Relaxed structures: WO2S

In WO2S, every S atom was replaced by Se or Te. Each began in the structure of WO2S, and the atoms and the lattice relaxed within its symmetry.

WO2S (P4/mmm), unstable to distortion according to a learned potential, relaxed in PBE (VASP):
{"group": "P4/mmm", "cell": {"a": 3.818, "c": 4.768}, "sites": [["O", "2f", 0, 0.5, 0], ["S", "1b", 0, 0, 0.5], ["W", "1a", 0, 0, 0]]}

WO2Se (P4/mmm), held on the lattice of WO2S, relaxed in PBE (VASP):
{"group": "P4/mmm", "cell": {"a": 3.818, "c": 4.769}, "sites": [["O", "2f", 0, 0.5, 0], ["Se", "1b", 0, 0, 0.5], ["W", "1a", 0, 0, 0]]}
